Relaxed structures: Ga3Al3PSb5

One point defect at a time was put into Ga3Al3PSb5: Al vacancy (site 3 of 3); Al-on-Ga antisite (site 2 of 3); Sb vacancy (site 3 of 5). The perfect cell has 24 atoms. Its lattice was held, and the atoms relaxed.

A neutral Al vacancy (site 3 of 3) in Ga3Al3PSb5 (Pmm2), 24-atom cell, relaxed in r2SCAN:
23
Lattice="-4.273 4.278 0 -4.273 -4.278 0 -4.273 0 18.1203" pbc="T T T"
Sb -6.409 0.018 1.535
Sb -2.136 -0.018 1.535
Al -6.409 -2.139 3.118
Al -6.409 2.139 3.147
Sb -4.282 -2.139 4.733
Sb -4.264 2.139 4.733
Ga -8.546 0 6.311
Ga -4.273 0 6.311
P -6.409 0.006 7.594
P -2.136 -0.006 7.594
Ga -6.409 -2.139 8.851
Ga -6.409 2.139 8.901
Sb -8.515 -2.139 10.456
Sb -8.577 2.139 10.456
Ga -8.546 0 12.05
Ga -4.273 0 12.05
Sb -10.682 -0.195 13.626
Sb -6.409 0.195 13.626
Al -6.409 -2.139 15.003
Sb -8.682 -2.139 16.43
Sb -8.41 2.139 16.43
Al -8.546 0 18.026
Al -4.273 0 18.026

A neutral Al vacancy (site 3 of 3) in Ga3Al3PSb5 (Pmm2), 24-atom cell, relaxed in PBEsol:
23
Lattice="-4.2593 4.2619 0 -4.2593 -4.2619 0 -4.2593 0 18.0558" pbc="T T T"
Sb -6.389 0.038 1.474
Sb -2.13 -0.038 1.474
Al -6.389 -2.131 3.055
Al -6.389 2.131 3.126
Sb -4.279 -2.131 4.703
Sb -4.239 2.131 4.703
Ga -8.519 0 6.293
Ga -4.259 0 6.293
P -6.389 0.011 7.581
P -2.13 -0.011 7.581
Ga -6.389 -2.131 8.834
Ga -6.389 2.131 8.9
Sb -8.481 -2.131 10.466
Sb -8.556 2.131 10.466
Ga -8.518 0 12.068
Ga -4.259 0 12.068
Sb -10.648 -0.229 13.673
Sb -6.389 0.229 13.673
Al -6.389 -2.131 15.013
Sb -8.79 -2.131 16.263
Sb -8.247 2.131 16.263
Al -8.518 0 17.894
Al -4.259 0 17.894

A neutral Al-on-Ga antisite (site 2 of 3) in Ga3Al3PSb5 (Pmm2), 24-atom cell, relaxed in r2SCAN:
24
Lattice="-4.273 4.278 0 -4.273 -4.278 0 -4.273 0 18.1203" pbc="T T T"
Al -8.546 0 0.05
Al -4.273 0 0.05
Sb -6.409 -0.001 1.624
Sb -2.136 0.001 1.624
Al -6.409 -2.139 3.198
Al -6.409 2.139 3.195
Sb -4.271 -2.139 4.762
Sb -4.275 2.139 4.762
Ga -8.546 0 6.309
Ga -4.273 0 6.309
P -6.409 -0.007 7.57
P -2.136 0.007 7.57
Ga -6.409 -2.139 8.835
Al -6.409 2.139 8.783
Sb -8.554 -2.139 10.362
Sb -8.538 2.139 10.362
Ga -8.546 0 11.902
Ga -4.273 0 11.902
Sb -10.682 -0.001 13.456
Sb -6.409 0.001 13.456
Al -6.409 -2.139 15.023
Al -6.409 2.139 15.024
Sb -8.546 -2.139 16.599
Sb -8.546 2.139 16.599

A neutral Al-on-Ga antisite (site 2 of 3) in Ga3Al3PSb5 (Pmm2), 24-atom cell, relaxed in PBEsol:
24
Lattice="-4.2593 4.2619 0 -4.2593 -4.2619 0 -4.2593 0 18.0558" pbc="T T T"
Al -8.518 0 0.051
Al -4.259 0 0.051
Sb -6.389 -0.001 1.621
Sb -2.13 0.001 1.621
Al -6.389 -2.131 3.194
Al -6.389 2.131 3.188
Sb -4.256 -2.131 4.753
Sb -4.262 2.131 4.753
Ga -8.519 0 6.296
Ga -4.259 0 6.296
P -6.389 -0.012 7.543
P -2.13 0.012 7.543
Al -6.389 2.131 8.742
Ga -6.389 -2.131 8.799
Sb -8.527 -2.131 10.319
Sb -8.51 2.131 10.319
Ga -8.518 0 11.855
Ga -4.259 0 11.855
Sb -10.648 -0.001 13.401
Sb -6.389 0.001 13.401
Al -6.389 -2.131 14.967
Al -6.389 2.131 14.968
Sb -8.518 -2.131 16.538
Sb -8.519 2.131 16.538

A neutral Sb vacancy (site 3 of 5) in Ga3Al3PSb5 (Pmm2), 24-atom cell, relaxed in r2SCAN:
23
Lattice="-4.273 4.278 0 -4.273 -4.278 0 -4.273 0 18.1203" pbc="T T T"
Sb -6.458 -0.003 1.618
Sb -2.185 0.004 1.619
Al -6.347 -2.138 3.237
Al -6.368 2.139 3.232
Sb -4.198 2.14 4.827
Sb -4.193 -2.138 4.868
Ga -8.39 -0.015 6.452
Ga -4.118 0.018 6.453
P -6.247 -0.064 7.772
P -1.972 0.066 7.772
Ga -5.855 2.139 8.444
Ga -5.774 -2.146 9.777
Sb -8.419 -2.141 10.389
Ga -4.658 -0.19 11.616
Ga -8.93 0.184 11.619
Sb -11.029 -0.056 13.253
Sb -6.755 0.053 13.254
Al -6.654 -2.141 14.83
Al -6.542 2.138 14.917
Sb -8.688 -2.139 16.541
Sb -8.727 2.138 16.458
Al -8.619 0.027 18.116
Al -4.346 -0.027 18.116

A neutral Sb vacancy (site 3 of 5) in Ga3Al3PSb5 (Pmm2), 24-atom cell, relaxed in PBEsol:
23
Lattice="-4.2593 4.2619 0 -4.2593 -4.2619 0 -4.2593 0 18.0558" pbc="T T T"
Sb -6.434 -0.008 1.619
Sb -2.175 0.008 1.619
Al -6.313 -2.131 3.248
Al -6.346 2.131 3.228
Sb -4.186 2.132 4.832
Sb -4.166 -2.13 4.884
Ga -8.363 -0.023 6.464
Ga -4.105 0.024 6.464
P -6.227 -0.085 7.776
P -1.967 0.085 7.775
Ga -5.817 2.131 8.451
Ga -5.795 -2.136 9.661
Sb -8.39 -2.132 10.41
Ga -4.656 -0.265 11.533
Ga -8.916 0.262 11.534
Sb -11.006 -0.06 13.173
Sb -6.747 0.058 13.172
Al -6.643 -2.131 14.747
Al -6.494 2.13 14.843
Sb -8.695 2.13 16.366
Sb -8.649 -2.132 16.488
Al -8.587 0.04 18.046
Al -4.328 -0.041 18.046
